Relaxed structures: Ga5AlAs6

One point defect at a time was put into Ga5AlAs6: As-on-Ga antisite (site 2 of 5); Al-on-Ga antisite (site 3 of 5); As-on-Ga antisite (site 3 of 5). The perfect cell has 24 atoms. Its lattice was held, and the atoms relaxed.

Ga5AlAs6 (P1), relaxed in PBEsol (GPAW):
24
Lattice="-2.3169 -4.028 6.5662 2.3169 -4.028 -6.5662 10.4425 -2.014 0.0057" pbc="T T T"
As 4.632 -4.028 -5.746
Ga 8.121 -6.042 -3.281
Ga 4.641 -4.028 -3.281
Ga 11.599 -4.028 -3.279
As 3.48 -6.042 -2.461
As 10.442 -6.042 -2.451
As 6.962 -4.028 -2.459
As 3.48 -2.014 -2.461
Ga 6.962 -8.055 0.005
Ga 3.481 -6.042 0.003
Al 10.439 -6.042 0.008
Ga 6.962 -4.027 0.005
Ga 3.481 -2.014 0.003
Al 10.439 -2.014 0.008
As 9.288 -8.056 0.822
As 5.801 -6.041 0.823
As 2.315 -4.028 0.82
As 9.288 -4.028 0.822
As 5.801 -2.013 0.823
Ga 5.805 -6.042 3.285
Ga 2.324 -4.028 3.285
Ga 9.282 -4.028 3.287
As 8.125 -6.042 4.115
As 4.645 -4.028 4.107

A neutral As-on-Ga antisite (site 2 of 5) in Ga5AlAs6 (P1), 24-atom cell, relaxed in PBEsol (GPAW):
24
Lattice="-2.3169 -4.028 6.5662 2.3169 -4.028 -6.5662 10.4425 -2.014 0.0057" pbc="T T T"
Ga 11.599 -8.053 -3.277
Ga 8.125 -6.042 -3.272
Ga 4.676 -4.051 -3.255
As 3.48 -6.039 -2.459
As 10.45 -6.04 -2.451
As 6.988 -4.025 -2.453
Al 10.424 -10.052 0.014
Ga 6.938 -8.048 -0.011
Al 10.409 -6.052 0.003
Ga 3.524 -6.039 -0.007
Ga 6.976 -4.041 0
As 3.409 -2.028 -0.024
As 9.248 -8.054 0.812
As 5.817 -6.039 0.833
As 9.301 -4.021 0.827
As 5.809 -2.025 0.822
As 2.284 -7.961 0.867
As 2.264 -4.133 0.865
Ga 9.27 -8.054 3.273
Ga 5.825 -6.041 3.293
Ga 2.355 -4.002 3.307
As 1.184 -6.041 3.998
As 8.142 -6.038 4.126
As 4.663 -4.03 4.105

A neutral Al-on-Ga antisite (site 3 of 5) in Ga5AlAs6 (P1), 24-atom cell, relaxed in PBEsol (GPAW):
24
Lattice="-2.3169 -4.028 6.5662 2.3169 -4.028 -6.5662 10.4425 -2.014 0.0057" pbc="T T T"
As 4.633 -4.028 -5.741
Ga 8.122 -6.041 -3.28
Al 4.641 -4.028 -3.283
As 3.483 -6.038 -2.463
As 10.442 -6.042 -2.451
As 6.957 -4.028 -2.46
As 3.483 -2.019 -2.463
Ga 6.962 -8.056 0.005
Ga 3.48 -6.043 0.001
Al 10.438 -6.042 0.008
Ga 6.963 -4.027 0.004
Ga 3.48 -2.013 0.001
Al -0.001 0 0.002
As 9.289 -8.057 0.823
As 5.801 -6.041 0.823
As 2.315 -4.028 0.821
As 9.289 -4.028 0.823
As 5.801 -2.014 0.823
Ga 9.282 -8.055 3.288
Ga 5.804 -6.043 3.286
Ga 2.322 -4.028 3.286
Ga 9.282 -4.029 3.288
As 8.123 -6.041 4.115
As 4.644 -4.028 4.108

A neutral As-on-Ga antisite (site 3 of 5) in Ga5AlAs6 (P1), 24-atom cell, relaxed in PBEsol (GPAW):
24
Lattice="-2.3169 -4.028 6.5662 2.3169 -4.028 -6.5662 10.4425 -2.014 0.0057" pbc="T T T"
Ga 8.127 -6.055 -3.284
As 4.566 -4.037 -3.31
As 6.964 -4.038 -2.457
As 3.437 -6.134 -2.415
As 10.444 -6.035 -2.447
Ga 6.984 -8.057 0.013
Ga 3.516 -6.015 0.027
Al 0 -4.027 0.001
Ga 6.969 -4.03 0.016
Ga 3.517 -2.04 0.027
As 2.343 -8.056 0.701
As 9.309 -8.056 0.83
As 5.822 -6.045 0.825
As 2.318 -4.026 0.823
As 9.301 -4.026 0.822
As 5.828 -2.013 0.829
Ga 9.262 -8.042 3.292
Ga 5.779 -6.034 3.275
Ga 2.364 -4.024 3.277
Ga 9.253 -4.034 3.287
As 1.129 -5.952 4.149
As 8.083 -6.041 4.105
As 4.656 -4.025 4.12
Al 8.115 -6.042 6.555
